Relaxed structures from a DFT study of interstitial P in HfSiO4 (I41/amd)

They can include metastable forms and reference structures, such as a clean host or a free molecule. Learned potentials proposed many of the starting structures, and made any amorphous part.

A periodic cell (Hf16O64PSi16, atomic moments summing to 0.7 μB), relaxed in r2SCAN:
97
Lattice="6.5812 -6.5812 5.9708 6.5812 6.5812 5.9708 -6.5812 -6.5812 5.9708" pbc="T T T"
O 1.206 -1.681 2.644
O -1.233 -1.607 2.607
Si -0.026 -1.64 3.709
Hf 3.279 1.632 3.73
O 3.199 -2.794 4.066
O 3.287 -0.406 4.145
O -0.046 -2.856 4.79
O -0.004 -0.428 4.794
Hf -0.013 -4.929 5.213
Si 3.277 -1.635 5.208
O -4.459 -4.912 5.607
O -2.058 -4.947 5.639
O 2.017 -4.87 5.625
O 4.433 -4.298 5.579
O 4.497 1.651 5.638
O 2.062 1.653 5.654
P 4.642 -6.096 5.801
O 2.067 -1.651 6.284
O 4.497 -1.626 6.286
Si -3.272 -4.934 6.715
Hf 6.576 -1.657 6.714
Hf 0.002 -1.647 6.709
Si 3.285 1.657 6.72
Hf 6.698 4.912 6.704
Si 3.174 -4.956 6.776
O 0.006 -6.15 7.144
O -0.035 -3.716 7.128
O 6.609 -3.746 7.119
O 6.574 0.421 7.13
O 6.566 2.862 7.125
O 6.802 -6.198 7.201
O -3.304 -6.154 7.785
O -3.286 -3.721 7.791
O 3.283 0.44 7.798
O 3.318 2.889 7.784
O 3.238 -3.731 7.851
O 2.961 -6.12 7.972
Hf -3.291 -8.214 8.208
Si -0.023 -4.924 8.217
Si 6.614 -4.946 8.217
Hf 3.291 -1.656 8.194
Si 6.572 1.64 8.197
Hf 3.248 -8.204 8.274
O -1.225 -8.223 8.632
O 1.201 -8.239 8.628
O 1.226 -1.712 8.565
O 5.354 -1.652 8.614
O 7.772 -1.684 8.593
O -1.214 -1.596 8.681
O 5.35 -4.971 9.244
O -1.251 -4.944 9.28
O 1.153 -4.868 9.341
O 7.796 -4.895 9.329
O 5.361 1.639 9.278
O 7.789 1.664 9.268
Si -0.007 -8.205 9.706
Hf 3.249 -4.93 9.726
Si 0.062 -1.661 9.696
Si 6.574 -1.65 9.691
Hf 3.305 1.642 9.692
Hf 9.835 1.724 9.669
O 9.655 -0.492 10.038
O 3.3 -9.44 10.118
O 3.305 -2.853 10.119
O 9.856 -2.9 10.109
O 3.299 -0.425 10.111
O 3.307 -7.018 10.161
O 0.054 -9.405 10.786
O -0.01 -6.989 10.776
O -0.01 -2.868 10.789
O 6.572 -2.858 10.779
O 0.336 -0.482 10.763
O 6.594 -0.429 10.769
Hf 0.1 -11.47 11.15
Si 3.3 -8.24 11.219
Hf -0.017 -4.933 11.194
Hf 6.575 -4.936 11.186
Si 9.775 -1.684 11.151
Si 3.323 -1.64 11.187
O 2.067 -4.93 11.623
O 4.51 -4.934 11.602
O 11.102 -1.569 12.162
O 2.077 -8.23 12.283
O 4.513 -8.245 12.297
O 2.137 -1.707 12.3
O 8.654 -1.68 12.305
O 4.533 -1.619 12.268
Si 3.299 -4.941 12.683
Hf 6.571 -1.642 12.691
O 6.586 -6.155 13.094
O 6.562 -3.714 13.089
O 3.301 -6.151 13.761
O 3.312 -3.719 13.759
Hf 3.28 -8.23 14.167
Si 6.577 -4.932 14.163
O 7.815 -4.895 15.221
O 5.372 -4.932 15.253

A periodic cell (Hf16O64PSi16, charge -5), relaxed in r2SCAN:
97
Lattice="6.5812 -6.5812 5.9708 6.5812 6.5812 5.9708 -6.5812 -6.5812 5.9708" pbc="T T T"
O 1.238 -1.668 2.678
O -1.223 -1.296 2.731
Si -0.009 -1.623 3.721
Hf 3.313 1.594 3.736
O 3.213 -0.51 4.075
O 3.313 -2.898 4.154
O -0.054 -2.851 4.796
O 0.077 -0.446 4.861
Hf -0.002 -4.988 5.216
Si 3.296 -1.664 5.206
O 4.408 1.313 5.429
O 4.509 -4.949 5.633
O 2.052 1.66 5.574
O -4.519 -4.904 5.687
O -2.037 -4.915 5.721
O 2.094 -4.95 5.659
O 2.086 -1.671 6.288
O 4.515 -1.643 6.281
Si 3.309 -4.953 6.735
Si -3.29 -4.922 6.72
Hf 0.013 -1.652 6.706
Hf 6.586 -1.607 6.715
Si 3.283 1.818 6.706
Hf 6.561 4.731 6.76
O 7.482 2.695 6.983
O 0.017 -6.154 7.133
O 6.619 -6.146 7.102
O 0.031 -3.697 7.125
O 6.558 -3.693 7.156
O 6.594 0.426 7.189
P 4.959 2.941 7.461
O 3.3 0.43 7.732
O -3.291 -6.156 7.788
O 3.273 -6.148 7.82
O -3.304 -3.699 7.797
O 3.334 -3.692 7.766
Hf 3.335 -8.452 8.147
Hf -3.304 -8.246 8.177
Si 6.582 -4.953 8.189
Si 0.019 -4.921 8.201
Hf 3.306 -1.604 8.202
Si 6.614 1.804 8.217
O -1.232 -8.209 8.645
O 1.19 -8.2 8.621
O 1.23 -1.655 8.604
O 7.805 -1.67 8.63
O -1.197 -1.62 8.615
O 5.378 -1.645 8.643
O -1.235 -4.915 9.199
O 1.245 -4.903 9.237
O 7.798 -4.953 9.263
O 5.384 -4.947 9.291
O 7.839 1.656 9.352
O 5.483 1.3 9.494
Hf 3.343 1.676 9.553
Si -0.001 -8.227 9.716
Hf 3.288 -5.012 9.671
Si 6.599 -1.664 9.717
Si 0.023 -1.648 9.701
Hf 9.875 1.632 9.703
O 3.294 -7.041 10.12
O 3.305 -2.886 10.126
O 9.941 -2.852 10.119
O 3.3 -0.454 10.08
O 9.814 -0.447 10.061
O 3.305 -9.474 10.165
O 0.008 -2.891 10.726
O 0.005 -9.467 10.766
O 0.009 -7.033 10.812
O 6.583 -2.898 10.769
O 0.035 -0.466 10.782
O 6.682 -0.51 10.848
Hf 0.022 -11.59 11.22
Si 3.292 -8.229 11.19
Hf 6.598 -4.949 11.194
Si 3.315 -1.648 11.177
Si 9.905 -1.627 11.201
Hf -0.029 -4.903 11.336
O 2.184 -5.152 11.464
O 4.547 -4.96 11.621
O 8.655 -1.66 12.243
O 4.546 -1.628 12.246
O 11.125 -1.293 12.183
O 2.082 -8.238 12.285
O 4.507 -8.207 12.283
O 2.125 -1.62 12.273
Si 3.272 -4.946 12.651
Hf 6.619 -1.662 12.718
O 6.626 -6.156 13.109
O 6.496 -3.73 13.128
O 3.399 -3.729 13.739
O 3.261 -6.153 13.754
O 8.996 -3.882 13.912
Hf 3.297 -8.232 14.189
Si 6.615 -4.951 14.213
O 5.344 -4.969 15.245
O 7.707 -5.15 15.397

A periodic cell (Hf42O168PSi42, charge -5), relaxed in r2SCAN:
253
Lattice="-13.1625 0 5.9708 -6.5812 -13.1625 0 3.2906 3.2906 14.927" pbc="T T T"
O -4.51 -8.21 0.329
Si -3.29 -4.935 0.739
O -6.599 -10.301 1.149
O -6.596 -12.737 1.164
O -9.889 -12.734 1.823
O -3.287 -6.155 1.803
O -3.288 -3.723 1.821
Si -6.594 -11.516 2.233
Si -6.572 -4.937 2.244
Hf -3.3 -1.652 2.234
O -7.801 -8.23 2.649
O -5.377 -8.246 2.64
O -5.352 -1.651 2.671
O -1.229 -1.656 2.655
O -11.944 -11.513 3.321
O -7.82 -11.516 3.297
O -7.775 -4.96 3.339
O -5.352 -4.927 3.315
Hf -9.87 -11.524 3.739
Si -6.582 -8.233 3.732
Hf -3.278 -4.953 3.733
Hf -9.858 -4.937 3.732
Si -6.573 -1.655 3.742
O -9.861 -9.446 4.147
O -9.859 -7.015 4.14
O -3.354 -7.011 4.077
O -3.294 -2.868 4.143
O -3.295 -0.438 4.144
O -9.859 -2.881 4.179
O -13.163 -9.437 4.794
O -6.604 -9.449 4.803
O -13.159 -7 4.804
O -6.586 -7.009 4.797
O -6.569 -2.871 4.824
O -6.567 -0.436 4.82
O -0.009 -0.441 4.796
Hf -13.168 -11.518 5.224
Hf -6.555 -11.522 5.228
Si -9.855 -8.227 5.225
Hf -6.569 -4.95 5.233
Hf -13.163 -4.921 5.219
Si -3.289 -1.656 5.223
Si -9.865 -1.645 5.227
O -17.679 -11.515 5.638
O -15.239 -11.51 5.635
O -11.089 -11.522 5.63
O -8.668 -11.545 5.611
O -4.505 -4.958 5.638
O -11.089 -4.944 5.641
O -8.653 -4.948 5.642
O -2.085 -4.94 5.625
O -4.532 -8.203 6.229
O -15.23 -8.214 6.295
O -11.086 -8.222 6.28
O -8.645 -8.214 6.305
O -11.085 -1.658 6.306
O -8.648 -1.656 6.309
O -4.507 -1.655 6.298
O -2.068 -1.652 6.295
Si -16.458 -11.514 6.712
Si -9.865 -11.527 6.709
Hf -6.548 -8.253 6.737
Hf -13.155 -8.231 6.713
Si -3.287 -4.983 6.731
Si -9.871 -4.947 6.718
Hf -13.167 -1.647 6.712
Hf -6.579 -1.635 6.728
O -13.15 -10.298 7.084
O -6.691 -10.319 7.134
O -13.152 -6.148 7.125
O -6.596 -6.145 7.121
O -13.175 -3.724 7.118
O -6.581 -3.717 7.139
O -6.572 0.436 7.11
O 0.024 0.425 7.122
O -16.474 -10.281 7.759
O -9.859 -10.295 7.76
O -9.877 -6.164 7.791
O -3.333 -6.156 7.84
O -9.86 -3.726 7.788
O -3.284 -3.722 7.769
O -9.882 0.413 7.762
O -3.282 0.406 7.769
Si -13.15 -11.5 8.2
Hf -16.442 -8.239 8.219
Hf -9.866 -8.248 8.208
Si -13.158 -4.933 8.208
Si -6.586 -4.939 8.213
Hf -9.881 -1.651 8.208
Hf -3.28 -1.672 8.21
Si 0.038 1.632 8.235
O -11.939 -8.252 8.579
O -14.36 -8.218 8.599
O -7.816 -8.215 8.647
O -5.395 -8.184 8.597
O -11.969 -1.685 8.603
O -1.203 -1.665 8.611
O -7.794 -1.628 8.624
O -5.366 -1.638 8.621
O -14.401 -11.479 9.197
O -11.903 -11.493 9.209
O -18.545 -11.517 9.265
O -14.385 -4.924 9.268
O -11.927 -4.891 9.26
O -7.808 -4.947 9.284
O -5.381 -4.919 9.3
O -1.24 1.65 9.269
O 1.115 1.404 9.438
Hf -16.434 -11.554 9.711
Si -13.14 -8.208 9.692
Si -6.573 -8.216 9.703
Hf -3.291 -4.996 9.681
Hf -9.876 -4.946 9.707
Si -13.17 -1.668 9.703
Si 0.002 -1.66 9.705
Si -6.58 -1.623 9.714
Hf -3.294 1.608 9.702
O -9.974 -0.505 10.034
O -16.396 -9.424 10.092
O -9.889 -9.446 10.117
O -9.879 -7.015 10.108
O -9.851 -2.891 10.12
O -3.295 -2.898 10.112
O -3.224 -0.494 10.064
O -3.378 -6.923 10.258
O -13.073 -6.927 10.647
O -13.14 -9.422 10.753
O -6.565 -9.437 10.782
O -6.573 -7.002 10.793
O -13.164 -2.877 10.786
O -6.589 -2.861 10.767
O -0.067 -0.487 10.831
O -6.569 -0.427 10.799
Si -16.417 -8.202 11.185
Si -9.878 -8.227 11.199
Si -3.313 -8.21 11.204
Hf -13.156 -4.989 11.218
Hf -6.573 -4.914 11.203
Si -9.88 -1.651 11.181
Si -3.289 -1.674 11.182
Hf 0 1.623 11.192
Hf -13.207 -11.458 11.343
O -8.766 1.321 11.4
O -17.705 -11.497 11.537
O -4.408 1.403 11.456
O -11.067 -4.915 11.6
O -8.645 -4.94 11.616
O -4.522 -4.885 11.638
O -2.061 -4.917 11.632
O -2.054 1.657 11.627
O 2.029 1.667 11.685
O -15.182 -7.861 12.151
O -4.514 -8.252 12.317
O -11.057 -8.184 12.301
O -8.636 -8.214 12.252
O -11.093 -1.655 12.263
O -4.504 -1.651 12.266
O -2.085 -1.672 12.282
O -8.659 -1.642 12.255
Si -16.48 -11.342 12.677
Hf -6.586 -8.23 12.69
Si -9.863 -4.915 12.695
Si -3.291 -4.922 12.689
Hf -13.151 -1.654 12.688
Hf -6.59 -1.555 12.691
Hf -0.005 -1.647 12.681
Si -3.335 1.646 12.66
Hf -13.192 -8.457 12.787
O -12.249 -10.463 12.962
O -6.595 -10.284 13.136
O -13.12 -6.151 13.055
O -6.574 -6.141 13.108
O -13.161 -3.718 13.121
O -6.591 -3.694 13.105
O -0.013 0.418 13.126
O -6.575 0.44 13.162
P -14.799 -10.217 13.431
O -9.872 0.444 13.704
O -9.763 -10.308 13.764
O -9.853 -6.131 13.776
O -3.297 -6.142 13.769
O -9.869 -3.696 13.77
O -3.287 -3.713 13.782
O -3.316 0.436 13.771
O -17.361 -10.463 13.905
Hf -16.42 -8.47 14.071
Hf -9.903 -8.236 14.164
Hf -3.297 -8.233 14.176
Si -13.16 -4.977 14.165
Si -6.582 -4.914 14.174
Hf -9.862 -1.553 14.172
Hf -3.301 -1.627 14.174
Si -0.011 1.648 14.187
Si -6.55 1.815 14.188
O -7.81 -8.205 14.593
O -5.372 -8.218 14.613
O -5.354 -1.651 14.603
O -11.942 -1.643 14.601
O -7.792 -1.642 14.612
O -1.22 -1.643 14.593
O -11.922 -8.201 14.666
O -14.432 -7.864 14.713
O -11.944 -4.958 15.258
O -14.364 -4.941 15.269
O -7.793 -4.934 15.261
O -5.364 -4.931 15.257
O -1.208 1.626 15.285
O 1.212 1.643 15.265
O -5.329 1.665 15.332
O -7.687 1.318 15.466
Hf -9.826 1.702 15.523
Si -13.198 -8.2 15.684
Si -6.6 -8.223 15.672
Hf -9.878 -4.919 15.66
Hf -3.287 -4.937 15.67
Si -6.57 -1.648 15.682
Hf -3.317 1.656 15.672
O -16.474 -9.424 16.113
O -9.852 -9.437 16.095
O -9.86 -6.991 16.104
O -9.867 -2.867 16.105
O -3.288 -2.865 16.096
O -9.878 -0.43 16.067
O -3.282 -0.433 16.093
O -13.146 -2.885 16.746
O -6.586 -2.892 16.74
O -13.218 -9.426 16.773
O -13.1 -7.011 16.819
O -6.595 -7.009 16.754
O -6.479 -0.506 16.833
Si -9.871 -8.218 17.165
Hf -13.166 -4.955 17.164
Hf -6.583 -4.94 17.162
Si -9.869 -1.625 17.152
Hf -6.603 1.611 17.154
O -11.088 -4.921 17.581
O -8.648 -4.93 17.584
O -4.493 1.637 17.606
O -8.633 1.678 17.669
O -11.083 -1.634 18.245
O -8.653 -1.632 18.245
O -15.255 -8.222 18.266
O -11.078 -8.241 18.254
Hf -13.174 -8.238 18.652
Si -9.871 -4.925 18.652
Si -9.886 1.66 18.663
O -13.165 -6.152 19.093
O -13.156 -3.714 19.076
O -6.56 2.876 19.109
O -9.882 0.434 19.755
O -9.884 2.86 19.779
Si -13.162 -4.93 20.154
O -11.945 -1.644 20.56

A periodic cell (Hf42O168PSi42, charge -4, atomic moments summing to 0.6 μB), relaxed in r2SCAN:
253
Lattice="-13.1625 0 5.9708 -6.5812 -13.1625 0 3.2906 3.2906 14.927" pbc="T T T"
O -4.496 -8.231 0.31
Si -3.281 -4.93 0.744
O -6.481 -10.381 1.081
O -6.587 -12.77 1.168
O -9.871 -12.741 1.81
O -3.274 -6.146 1.821
O -3.288 -3.71 1.816
Si -6.573 -11.529 2.226
Si -6.601 -4.882 2.226
Hf -3.293 -1.635 2.246
O -7.688 -8.573 2.459
O -5.346 -8.2 2.591
O -5.361 -1.659 2.651
O -1.215 -1.648 2.655
O -7.817 -4.551 3.217
O -11.948 -11.519 3.308
O -7.795 -11.523 3.299
O -5.358 -4.932 3.279
Hf -9.865 -11.454 3.731
Si -6.575 -8.094 3.733
Hf -3.316 -4.948 3.746
Si -6.577 -1.672 3.741
Hf -9.853 -5.08 3.764
O -10.736 -7.152 4.035
O -9.921 -2.855 4.107
O -3.278 -2.85 4.138
O -3.287 -0.415 4.143
O -9.865 -9.439 4.185
O -3.191 -7.009 4.156
P -8.228 -6.878 4.47
O -13.128 -9.445 4.816
O -6.586 -9.436 4.774
O -13.262 -7.018 4.801
O -6.584 -0.424 4.794
O -0.005 -0.415 4.817
O -5.72 -7.149 4.925
O -6.533 -2.848 4.851
Hf -13.151 -11.519 5.22
Hf -6.591 -11.45 5.222
Si -9.874 -8.094 5.223
Hf -6.602 -5.078 5.194
Hf -13.138 -4.964 5.212
Si -9.874 -1.677 5.215
Si -3.286 -1.634 5.218
O -17.646 -11.55 5.616
O -15.224 -11.515 5.639
O -11.09 -11.529 5.641
O -4.472 -4.892 5.625
O -8.657 -11.52 5.655
O -11.095 -4.932 5.679
O -2.051 -4.923 5.66
O -8.634 -4.553 5.742
O -15.233 -8.246 6.303
O -11.091 -1.658 6.304
O -2.067 -1.654 6.298
O -8.666 -1.641 6.312
O -4.49 -1.63 6.311
O -4.414 -8.438 6.44
O -11.103 -8.203 6.367
O -8.759 -8.562 6.498
Hf -6.615 -8.19 6.599
Si -16.445 -11.522 6.712
Si -9.88 -11.525 6.726
Hf -13.14 -8.232 6.72
Si -9.852 -4.879 6.733
Si -3.285 -4.934 6.719
Hf -13.16 -1.662 6.718
Hf -6.579 -1.686 6.693
O -13.16 -10.317 7.136
O -6.563 -10.305 7.119
O -13.18 -6.155 7.135
O -13.165 -3.722 7.142
O -6.584 0.414 7.127
O 0.001 0.423 7.148
O -6.582 -6.143 7.156
O -6.511 -3.685 7.196
O -16.455 -10.308 7.791
O -3.293 -6.158 7.794
O -9.811 -6.124 7.796
O -3.283 -3.724 7.81
O -9.875 0.43 7.796
O -3.275 0.399 7.789
O -9.972 -10.376 7.872
O -9.954 -3.702 7.867
Si -13.171 -11.536 8.208
Si -6.579 -11.503 8.204
Hf -9.859 -8.259 8.192
Hf -3.305 -8.255 8.211
Hf -16.473 -8.22 8.204
Si -13.172 -4.942 8.214
Si -6.568 -4.925 8.22
Hf -3.295 -1.653 8.206
Hf -9.874 -1.644 8.213
O -14.382 -8.246 8.622
O -11.956 -8.231 8.646
O -11.947 -1.635 8.632
O -7.805 -1.644 8.631
O -5.355 -1.623 8.636
O -1.22 -1.65 8.622
O -7.816 -8.198 8.696
O -5.338 -8.205 8.676
O -11.97 -11.555 9.308
O -18.526 -11.525 9.285
O -14.391 -11.522 9.287
O -11.959 -4.956 9.297
O -5.357 -4.955 9.313
O -14.386 -4.926 9.297
O -7.787 -4.915 9.306
O -1.216 1.659 9.287
O 1.217 1.65 9.293
Hf -16.466 -11.499 9.702
Si -13.176 -8.231 9.705
Si -6.575 -8.214 9.709
Hf -9.871 -4.943 9.697
Hf -3.288 -4.948 9.706
Si -13.165 -1.63 9.709
Si -6.582 -1.642 9.697
Si -0.005 -1.645 9.702
Hf -3.302 1.642 9.699
O -9.883 -9.457 10.143
O -16.484 -9.436 10.112
O -9.887 -6.995 10.142
O -3.271 -7.007 10.136
O -9.874 -2.856 10.136
O -3.287 -2.867 10.12
O -9.876 -0.42 10.119
O -3.286 -0.433 10.117
O -13.169 -9.451 10.786
O -6.571 -9.438 10.798
O -13.166 -7.013 10.788
O -6.57 -7.008 10.812
O -13.156 -2.853 10.782
O -6.574 -2.857 10.775
O -6.595 -0.43 10.784
O -0.01 -0.425 10.775
Si -16.491 -8.225 11.213
Si -9.878 -8.223 11.196
Si -3.287 -8.231 11.199
Hf -13.166 -4.937 11.189
Hf -6.578 -4.937 11.201
Si -9.876 -1.636 11.199
Si -3.288 -1.649 11.195
Hf -6.59 1.643 11.196
Hf -0.001 1.655 11.189
O -17.667 -11.519 11.614
O -15.24 -11.514 11.61
O -11.096 -4.93 11.605
O -8.657 -4.932 11.611
O -4.499 -4.931 11.611
O -2.064 -4.937 11.601
O -4.514 1.64 11.609
O -2.073 1.648 11.605
O 2.066 1.633 11.614
O -15.216 -8.221 12.258
O -11.094 -8.234 12.279
O -8.658 -8.228 12.277
O -4.503 -8.234 12.278
O -11.092 -1.636 12.277
O -8.657 -1.638 12.271
O -4.51 -1.642 12.264
O -2.07 -1.642 12.269
Hf -13.18 -8.228 12.686
Hf -6.58 -8.214 12.69
Si -9.879 -4.935 12.681
Si -3.278 -4.933 12.687
Hf -6.583 -1.651 12.684
Hf 0.003 -1.653 12.693
Hf -13.165 -1.63 12.684
Si -9.872 1.634 12.694
Si -3.291 1.643 12.68
O -13.162 -10.307 13.102
O -6.578 -10.3 13.102
O -13.154 -6.153 13.104
O -6.587 -6.145 13.097
O -13.155 -3.714 13.104
O -6.588 -3.714 13.072
O -6.591 0.429 13.097
O -0.006 0.431 13.098
O -9.888 -6.161 13.747
O -3.276 -6.167 13.739
O -9.894 -3.712 13.747
O -3.27 -3.705 13.742
O -3.29 0.423 13.743
O -16.404 -10.35 13.812
O -9.871 -10.305 13.76
O -9.877 0.405 13.758
Hf -9.878 -8.233 14.174
Hf -3.278 -8.236 14.178
Si -13.161 -4.933 14.179
Si -6.587 -4.919 14.179
Hf -9.872 -1.66 14.185
Hf -3.289 -1.658 14.188
Si -6.581 1.64 14.184
Si 0.002 1.646 14.179
O -11.952 -8.252 14.589
O -14.376 -8.239 14.594
O -7.798 -8.222 14.59
O -5.364 -8.219 14.595
O -7.803 -1.667 14.571
O -1.203 -1.662 14.584
O -11.949 -1.649 14.597
O -5.374 -1.627 14.576
O -7.829 -4.909 15.203
O -5.346 -4.901 15.193
O -5.354 1.637 15.248
O -14.38 -4.938 15.253
O -11.952 -4.939 15.263
O -7.796 1.645 15.26
O 1.218 1.641 15.258
O -1.215 1.653 15.252
Si -13.163 -8.246 15.674
Si -6.583 -8.215 15.679
Hf -9.858 -4.966 15.672
Hf -3.301 -4.973 15.692
Si -6.591 -1.64 15.664
Hf -9.863 1.636 15.676
Hf -3.286 1.637 15.67
O -9.928 -7.058 16.038
O -3.207 -0.418 16.017
O -16.45 -9.454 16.102
O -9.859 -9.462 16.086
O -9.871 -2.869 16.089
O -3.351 -2.837 16.089
O -9.881 -0.437 16.074
O -13.162 -7.023 16.746
O -13.172 -2.863 16.748
O -6.582 -2.856 16.729
O -6.646 -0.402 16.692
O -13.159 -9.459 16.756
O -6.597 -7.015 16.763
Si -9.872 -8.238 17.156
Hf -13.144 -4.944 17.167
Si -9.879 -1.648 17.166
Hf -6.578 1.596 17.188
Hf -6.542 -4.901 17.29
O -8.746 -5.151 17.442
O -11.108 -4.935 17.596
O -4.494 1.645 17.57
O -8.671 1.65 17.572
O -15.228 -8.243 18.243
O -11.086 -8.227 18.238
O -11.114 -1.639 18.223
O -8.691 -1.607 18.259
Si -9.832 -4.944 18.641
Hf -13.153 -8.246 18.656
Si -9.876 1.632 18.661
O -13.157 -6.164 19.064
O -13.159 -3.725 19.065
O -6.569 2.857 19.083
O -9.886 0.423 19.745
O -9.872 2.851 19.736
Si -13.148 -4.945 20.145
O -11.94 -1.633 20.558

A periodic cell (Hf16O64PSi16, charge +5), relaxed in HSE06:
97
Lattice="6.5812 -6.5812 5.9708 6.5812 6.5812 5.9708 -6.5812 -6.5812 5.9708" pbc="T T T"
O 1.214 -1.713 2.624
O -1.215 -1.638 2.582
Si -0.011 -1.689 3.68
Hf 3.394 1.366 3.879
O 3.332 -2.994 4.133
O 3.311 -0.595 4.157
O -0.004 -2.898 4.773
O -0.009 -0.479 4.768
Si 3.285 -1.813 5.234
Hf -0.024 -4.931 5.254
O 2.303 -4.985 5.529
O -4.509 -4.978 5.58
O -2.094 -4.834 5.741
O 2.084 1.518 5.72
O 4.512 1.585 5.667
O 4.489 -1.798 6.315
O 2.066 -1.704 6.286
O 4.897 -4.799 6.446
Hf 6.525 -1.555 6.645
Si -3.369 -4.947 6.742
Hf 0.024 -1.688 6.675
Hf 6.566 4.853 6.689
Si 3.216 -4.94 6.826
Si 3.302 1.597 6.767
O 0.001 -6.138 7.143
O 6.734 -6.12 7.121
O 0.075 -3.743 7.103
O 6.594 0.424 7.123
O 6.55 2.83 7.126
O 6.776 -3.679 7.589
P 5.917 -4.989 7.689
O 3.152 -6.204 7.796
O -3.252 -6.141 7.822
O 3.336 0.395 7.834
O 3.32 2.826 7.806
O 3.087 -3.736 7.869
Hf -3.311 -8.262 8.167
Hf 3.271 -8.276 8.194
Si -0.024 -4.922 8.211
Hf 3.234 -1.648 8.238
Si 6.545 1.63 8.209
O -1.228 -8.287 8.647
O -1.234 -1.771 8.61
O 7.814 -1.717 8.6
O 1.18 -1.614 8.607
O 5.35 -1.516 8.564
O 1.184 -8.286 8.659
O 5.28 -5.101 9.037
Si 8.018 -3.43 8.96
O 1.143 -4.983 9.327
O -1.26 -4.854 9.256
O 5.377 1.605 9.335
O 7.767 1.572 9.268
O 7.942 -4.997 9.397
Hf 9.781 1.617 9.53
Si -0.027 -8.291 9.736
Hf 3.17 -4.963 9.702
Si -0.016 -1.693 9.685
Si 6.483 -1.55 9.666
Hf 3.334 1.632 9.689
O 9.485 -2.934 10.028
O 9.901 -0.481 10.039
O 3.264 -9.463 10.094
O 3.294 -7.032 10.088
O 3.312 -2.859 10.108
O 3.294 -0.426 10.141
O 6.789 -3.059 10.245
O -0.082 -7.043 10.775
O 0.019 -2.885 10.779
O -0.068 -0.465 10.751
O 6.56 -0.5 10.841
Hf 0.158 -11.609 10.944
O -0.007 -9.495 10.853
Si 9.764 -1.681 11.146
Si 3.264 -8.242 11.154
Hf 6.628 -5.073 11.174
Hf 0.005 -4.936 11.194
Si 3.297 -1.654 11.194
O 4.527 -4.92 11.479
O 2.072 -4.941 11.581
O 4.494 -8.277 12.238
O 2.058 -8.185 12.245
O 11.026 -1.735 12.167
O 4.532 -1.693 12.255
O 8.581 -1.682 12.25
O 2.074 -1.64 12.265
Si 3.336 -4.901 12.578
Hf 6.563 -1.606 12.812
O 6.541 -3.741 12.978
O 6.489 -6.183 13.065
O 3.336 -6.123 13.659
O 3.292 -3.736 13.697
O 2.83 -10.262 13.777
Hf 3.415 -8.102 14.051
Si 6.526 -4.932 14.087
O 7.784 -4.948 15.139
O 5.358 -4.941 15.256

A periodic cell (Hf16O64PSi16, charge +4, net moment 1 μB), relaxed in HSE06:
97
Lattice="6.5812 -6.5812 5.9708 6.5812 6.5812 5.9708 -6.5812 -6.5812 5.9708" pbc="T T T"
O -1.221 -1.654 2.596
O 1.196 -1.656 2.608
Si -0.011 -1.687 3.685
Hf 3.42 1.382 3.889
O 3.24 -2.944 4.122
O 3.328 -0.571 4.169
O -0.01 -2.896 4.773
O 0.022 -0.494 4.788
Si 3.286 -1.789 5.241
Hf -0.034 -4.934 5.253
O -4.604 -4.997 5.615
O 2.062 -4.993 5.624
O 4.508 -4.942 5.56
O -2.163 -4.838 5.728
O 2.118 1.52 5.716
O 4.541 1.587 5.69
O 4.508 -1.769 6.3
O 2.082 -1.707 6.309
Si -3.433 -4.953 6.736
Si 3.293 -4.971 6.675
Hf 0.03 -1.693 6.674
Hf 6.541 -1.547 6.653
Hf 6.557 4.862 6.689
Si 3.323 1.592 6.782
O 6.52 -6.073 7.092
O 0.014 -3.736 7.116
O 6.614 0.431 7.132
O 6.576 2.836 7.14
O -0.05 -6.149 7.167
O 3.33 -6.194 7.745
O 6.773 -3.662 7.658
O -3.26 -6.134 7.831
P 5.837 -4.937 7.842
O 3.299 -3.77 7.787
O 3.334 0.385 7.843
O 3.313 2.822 7.82
Hf -3.32 -8.27 8.18
Hf 3.279 -8.273 8.188
Si -0.013 -4.922 8.214
Hf 3.257 -1.666 8.225
Si 6.567 1.635 8.231
O -1.222 -1.75 8.616
O 1.202 -1.666 8.606
O 7.834 -1.703 8.612
O 5.367 -1.511 8.57
O -1.227 -8.301 8.658
O 1.189 -8.265 8.66
Si 8.034 -3.428 8.962
O 5.409 -5.131 9.285
O 1.197 -4.968 9.288
O -1.223 -4.858 9.291
O 5.367 1.605 9.329
O 7.78 1.567 9.294
O 7.973 -4.997 9.4
Si -0.019 -8.285 9.742
Hf 3.223 -4.967 9.689
Si 0.005 -1.707 9.684
Si 6.503 -1.545 9.673
Hf 3.296 1.627 9.722
Hf 9.835 1.62 9.672
O 9.505 -2.95 10.04
O 3.254 -9.455 10.105
O 3.292 -7.027 10.077
O 3.323 -2.874 10.094
O 9.877 -0.508 10.058
O 3.293 -0.443 10.142
O 6.826 -3.042 10.266
O -0.037 -0.486 10.748
O -0.059 -7.029 10.774
O 0.031 -2.896 10.781
Hf -0.009 -11.61 10.943
O 0 -9.477 10.865
O 6.543 -0.507 10.857
Si 3.266 -8.231 11.156
Hf 6.642 -5.074 11.178
Hf 0.037 -4.935 11.204
Si 3.296 -1.669 11.194
Si 9.77 -1.703 11.157
O 4.533 -4.923 11.543
O 2.096 -4.941 11.582
O 2.064 -8.163 12.249
O 4.498 -8.247 12.238
O 11.035 -1.787 12.167
O 4.528 -1.714 12.258
O 8.592 -1.672 12.267
O 2.071 -1.65 12.263
Si 3.332 -4.895 12.629
Hf 6.56 -1.602 12.815
O 6.597 -3.733 12.956
O 6.556 -6.19 13.056
O 3.324 -6.114 13.711
O 3.278 -3.725 13.736
O 2.825 -10.246 13.777
Hf 3.42 -8.077 14.063
Si 6.579 -4.927 14.061
O 5.367 -4.93 15.148
O 7.78 -4.94 15.162
